Relaxed structures: ScNbSi2

Films of ScNbSi2 with (100) faces were cut to different thicknesses. Each has the bulk's composition, and bare surfaces. Indices refer to the conventional cell of the ordered crystal (Pmn21). The in-plane lattice was held at the bulk's, and all atoms relaxed.

ScNbSi2 (Pmn21), relaxed in PBEsol (VASP):
{"group": "Pmn2_1", "cell": {"a": 3.659, "b": 6.876, "c": 5.128}, "sites": [["Nb", "2a", 0, 0.5678, 0.1234], ["Sc", "2a", 0, 0.076, 0.3737], ["Si", "2a", 0, 0.2172, 0.8592], ["Si", "2a", 0, 0.7004, 0.6437]]}

The (100) surface of ScNbSi2 (Pmn21), 3.7 Å film, relaxed in PBEsol (VASP):
8
Lattice="6.8756 0 0 0 5.1284 0 0 0 14.8304" pbc="T T F"
Si 2.047 0.56 6.307
Si 5.347 2.025 6.454
Sc 6.366 4.529 6.511
Nb 2.975 3.143 6.784
Nb 3.901 0.579 8.046
Sc 0.51 1.965 8.319
Si 1.528 4.589 8.377
Si 4.829 3.125 8.523

The (100) surface of ScNbSi2 (Pmn21), 5.5 Å film, relaxed in PBEsol (VASP):
12
Lattice="6.8756 0 0 0 5.1284 0 0 0 16.6608" pbc="T T F"
Si 2.08 0.497 6.38
Si 5.323 2.025 6.413
Sc 6.381 4.561 6.38
Nb 2.976 3.077 6.875
Nb 3.878 0.688 8.33
Sc 0.479 1.903 8.33
Si 5.039 3.414 8.33
Si 1.352 4.446 8.33
Nb 2.976 3.077 9.786
Si 5.323 2.025 10.248
Si 2.08 0.497 10.281
Sc 6.381 4.561 10.281

The (100) surface of ScNbSi2 (Pmn21), 7.3 Å film, relaxed in PBEsol (VASP):
16
Lattice="6.8756 0 0 0 5.1284 0 0 0 18.4912" pbc="T T F"
Si 2.111 0.533 6.364
Si 5.253 1.993 6.412
Sc 6.334 4.548 6.501
Nb 2.945 3.127 6.762
Sc 0.505 1.912 8.243
Nb 3.867 0.643 8.317
Si 4.892 3.325 8.345
Si 1.432 4.431 8.317
Si 1.983 0.761 10.146
Si 5.443 1.867 10.175
Nb 3.009 3.208 10.174
Sc 6.37 4.477 10.248
Nb 3.931 0.563 11.729
Sc 0.542 1.984 11.99
Si 4.764 3.097 12.127
Si 1.623 4.557 12.08
